Relaxed structures: AuNiSn

Films of AuNiSn with (001) faces were cut to different thicknesses. Each has the bulk's composition, and bare surfaces. The in-plane lattice was held at the bulk's, and all atoms relaxed.

The (001) surface of AuNiSn (I4/mmm), 6.3 Å film, relaxed in r2SCAN (VASP):
6
Lattice="4.0644 0 0 0 4.0644 0 0 0 16.6273" pbc="T T F"
Sn 0 0 6.499
Au 2.032 2.032 6.664
Ni 2.032 0 8.314
Ni 0 2.032 8.314
Au 2.032 2.032 9.963
Sn 0 0 10.129

The (001) surface of AuNiSn (I4/mmm), 6.3 Å film, relaxed in PBEsol (VASP):
6
Lattice="4.0321 0 0 0 4.0321 0 0 0 16.6273" pbc="T T F"
Sn 0 0 6.493
Au 2.016 2.016 6.669
Ni 2.016 0 8.314
Ni 0 2.016 8.314
Au 2.016 2.016 9.958
Sn 0 0 10.135

The (001) surface of AuNiSn (I4/mmm), 12.5 Å film, relaxed in r2SCAN (VASP):
12
Lattice="4.0644 0 0 0 4.0644 0 0 0 22.8858" pbc="T T F"
Sn 0 0 6.491
Au 2.032 2.032 6.648
Ni 2.032 0 8.313
Ni 0 2.032 8.313
Au 2.032 2.032 10.026
Sn 0 0 10.096
Sn 2.032 2.032 12.79
Au 0 0 12.86
Ni 2.032 0 14.573
Ni 0 2.032 14.573
Au 0 0 16.238
Sn 2.032 2.032 16.395

The (001) surface of AuNiSn (I4/mmm), 12.5 Å film, relaxed in PBEsol (VASP):
12
Lattice="4.0321 0 0 0 4.0321 0 0 0 22.8858" pbc="T T F"
Sn 0 0 6.489
Au 2.016 2.016 6.652
Ni 2.016 0 8.317
Ni 0 2.016 8.317
Au 2.016 2.016 10.017
Sn 0 0 10.12
Sn 2.016 2.016 12.766
Au 0 0 12.868
Ni 2.016 0 14.569
Ni 0 2.016 14.569
Au 0 0 16.234
Sn 2.016 2.016 16.397

The (001) surface of AuNiSn (I4/mmm), 18.8 Å film, relaxed in r2SCAN (VASP):
18
Lattice="4.0644 0 0 0 4.0644 0 0 0 29.1444" pbc="T T F"
Sn 0 0 6.468
Au 2.032 2.032 6.622
Ni 2.032 0 8.289
Ni 0 2.032 8.289
Au 2.032 2.032 10.012
Sn 0 0 10.082
Sn 2.032 2.032 12.773
Au 0 0 12.856
Ni 2.032 0 14.572
Ni 0 2.032 14.572
Au 0 0 16.289
Sn 2.032 2.032 16.371
Sn 0 0 19.062
Au 2.032 2.032 19.132
Ni 2.032 0 20.856
Ni 0 2.032 20.856
Au 2.032 2.032 22.522
Sn 0 0 22.676

The (001) surface of AuNiSn (I4/mmm), 18.8 Å film, relaxed in PBEsol (VASP):
18
Lattice="4.0321 0 0 0 4.0321 0 0 0 29.1444" pbc="T T F"
Sn 0 0 6.489
Au 2.016 2.016 6.649
Ni 2.016 0 8.316
Ni 0 2.016 8.316
Au 2.016 2.016 10.023
Sn 0 0 10.123
Sn 2.016 2.016 12.762
Au 0 0 12.874
Ni 2.016 0 14.572
Ni 0 2.016 14.572
Au 0 0 16.271
Sn 2.016 2.016 16.383
Sn 0 0 19.021
Au 2.016 2.016 19.122
Ni 2.016 0 20.828
Ni 0 2.016 20.828
Au 2.016 2.016 22.496
Sn 0 0 22.655
